Relaxed structures: Ca3Ir2Ge4

Films of Ca3Ir2Ge4 with (010) faces were cut to different thicknesses. Each has the bulk's composition, and bare surfaces. Indices refer to the conventional cell of the ordered crystal (C2/m). The in-plane lattice was held at the bulk's, and all atoms relaxed.

The (010) surface of Ca3Ir2Ge4 (C2/m), 4.3 Å film, relaxed in r2SCAN:
18
Lattice="8.1915 -0.0088 0 -3.2519 10.5298 0 0 0 15.1494" pbc="T T F"
Ge 3.595 3.818 6.042
Ge 1.345 6.703 6.042
Ca -1.626 5.265 6.467
Ca 5.456 0.988 6.555
Ge -0.104 2.324 6.591
Ge 5.044 8.197 6.591
Ca -0.516 9.533 6.555
Ir 2.208 2.031 6.973
Ir 2.732 8.49 6.973
Ir 4.358 3.225 8.177
Ir 0.582 7.296 8.177
Ge 6.67 2.932 8.559
Ca 1.11 4.268 8.594
Ca 3.83 6.253 8.594
Ge -1.73 7.589 8.559
Ca 0 0 8.683
Ge 2.971 1.438 9.108
Ge 1.969 9.083 9.108

The (010) surface of Ca3Ir2Ge4 (C2/m), 4.3 Å film, relaxed in PBEsol:
18
Lattice="8.1277 0.0002 0 -3.2152 10.3936 0 0 0 15.1494" pbc="T T F"
Ge 3.334 4.054 6.189
Ge 1.579 6.34 6.189
Ca 5.366 1.073 6.497
Ge -0.093 2.342 6.543
Ge 5.006 8.051 6.543
Ca -0.454 9.321 6.497
Ca -1.608 5.197 6.585
Ir 2.196 2.006 6.973
Ir 2.716 8.388 6.973
Ir 4.324 3.191 8.176
Ir 0.589 7.203 8.176
Ca 0 0 8.565
Ge 6.613 2.855 8.606
Ge -1.701 7.539 8.606
Ca 1.154 4.124 8.652
Ca 3.759 6.269 8.652
Ge 3.186 1.143 8.96
Ge 1.726 9.251 8.96

The (010) surface of Ca3Ir2Ge4 (C2/m), 6.4 Å film, relaxed in r2SCAN:
27
Lattice="8.1915 -0.0088 0 -3.2519 10.5298 0 0 0 17.2988" pbc="T T F"
Ca 5.483 1.142 6.34
Ge 0.034 2.287 6.32
Ge 4.906 8.234 6.32
Ca -0.544 9.379 6.34
Ge 3.714 3.985 6.507
Ge 1.226 6.536 6.507
Ir 2.367 2.038 6.718
Ca -1.626 5.265 6.749
Ir 2.572 8.483 6.718
Ca 0 0 8.649
Ge 3.156 0.975 8.649
Ge 6.929 2.803 8.649
Ir 4.492 3.134 8.649
Ca 1.363 4.015 8.649
Ca 3.576 6.506 8.649
Ir 0.448 7.387 8.649
Ge -1.99 7.718 8.649
Ge 1.784 9.546 8.649
Ir 2.367 2.038 10.581
Ca -1.626 5.265 10.55
Ir 2.572 8.483 10.581
Ge 3.714 3.985 10.792
Ge 1.226 6.536 10.792
Ca 5.483 1.142 10.959
Ge 0.034 2.287 10.978
Ge 4.906 8.234 10.978
Ca -0.544 9.379 10.959

The (010) surface of Ca3Ir2Ge4 (C2/m), 6.4 Å film, relaxed in PBEsol:
27
Lattice="8.1277 0.0002 0 -3.2152 10.3936 0 0 0 17.2988" pbc="T T F"
Ge 0.006 2.279 6.325
Ge 4.907 8.115 6.325
Ca 5.394 1.164 6.365
Ca -0.482 9.23 6.365
Ge 3.606 4.029 6.513
Ge 1.307 6.365 6.513
Ir 2.335 2.022 6.714
Ir 2.578 8.372 6.714
Ca -1.608 5.197 6.775
Ca 0 0 8.649
Ge 3.122 0.952 8.649
Ge 6.829 2.775 8.649
Ir 4.398 3.151 8.649
Ca 1.324 3.962 8.649
Ca 3.588 6.432 8.649
Ir 0.514 7.243 8.649
Ge -1.916 7.619 8.649
Ge 1.791 9.442 8.649
Ca -1.608 5.197 10.524
Ir 2.335 2.022 10.585
Ir 2.578 8.372 10.585
Ge 3.606 4.029 10.786
Ge 1.307 6.365 10.786
Ca 5.394 1.164 10.934
Ca -0.482 9.23 10.934
Ge 0.006 2.279 10.974
Ge 4.907 8.115 10.974

The (010) surface of Ca3Ir2Ge4 (C2/m), 8.6 Å film, relaxed in r2SCAN:
36
Lattice="8.1915 -0.0088 0 -3.2519 10.5298 0 0 0 19.4482" pbc="T T F"
Ge 0.521 1.129 5.886
Ge 4.419 9.392 5.886
Ge 3.692 4.032 6.246
Ge 1.247 6.489 6.246
Ca 5.492 1.131 6.398
Ca -0.553 9.39 6.398
Ir 2.576 1.925 6.691
Ca -1.626 5.265 6.741
Ir 2.363 8.596 6.691
Ca 1.277 3.92 8.417
Ca 3.663 6.601 8.417
Ir 4.355 3.28 8.475
Ir 0.585 7.241 8.475
Ge 6.719 2.879 8.66
Ge -1.78 7.642 8.66
Ca 0 0 8.853
Ge 3.083 1.11 8.854
Ge 1.857 9.411 8.854
Ge 3.483 4.146 10.594
Ca -1.626 5.265 10.595
Ge 1.457 6.375 10.594
Ge -0.154 2.377 10.789
Ge 5.093 8.144 10.789
Ca 5.289 1.336 11.031
Ir 2.211 1.976 10.973
Ir 2.729 8.545 10.973
Ca -0.349 9.185 11.031
Ca 0 0 12.708
Ir 3.989 3.331 12.757
Ir 0.95 7.19 12.757
Ca 1.073 4.125 13.05
Ca 3.866 6.396 13.05
Ge 2.873 1.224 13.202
Ge 2.066 9.297 13.202
Ge 6.045 4.127 13.562
Ge -1.105 6.393 13.562

The (010) surface of Ca3Ir2Ge4 (C2/m), 8.6 Å film, relaxed in PBEsol:
36
Lattice="8.1277 0.0002 0 -3.2152 10.3936 0 0 0 19.4482" pbc="T T F"
Ge 0.452 1.187 6.03
Ge 4.46 9.207 6.03
Ge 3.505 4.177 6.248
Ge 1.408 6.216 6.248
Ca 5.427 1.096 6.47
Ca -0.514 9.298 6.47
Ir 2.546 1.982 6.707
Ir 2.367 8.412 6.707
Ca -1.608 5.197 6.758
Ir 4.366 3.342 8.406
Ir 0.546 7.052 8.406
Ca 1.27 3.889 8.494
Ca 3.643 6.505 8.494
Ge 6.698 2.801 8.626
Ge -1.785 7.593 8.626
Ge 3.065 1.177 8.872
Ge 1.848 9.217 8.872
Ca 0 0 8.954
Ca -1.608 5.197 10.495
Ge 3.455 4.02 10.576
Ge 1.457 6.373 10.576
Ge -0.178 2.396 10.822
Ge 5.09 7.998 10.822
Ca 5.251 1.308 10.954
Ir 2.154 1.855 11.042
Ir 2.758 8.539 11.042
Ca -0.338 9.086 10.954
Ca 0 0 12.69
Ir 3.975 3.215 12.741
Ir 0.938 7.179 12.741
Ca 1.093 4.101 12.978
Ca 3.819 6.293 12.978
Ge 3.016 1.02 13.2
Ge 1.897 9.374 13.2
Ge 6.068 4.01 13.418
Ge -1.155 6.384 13.418
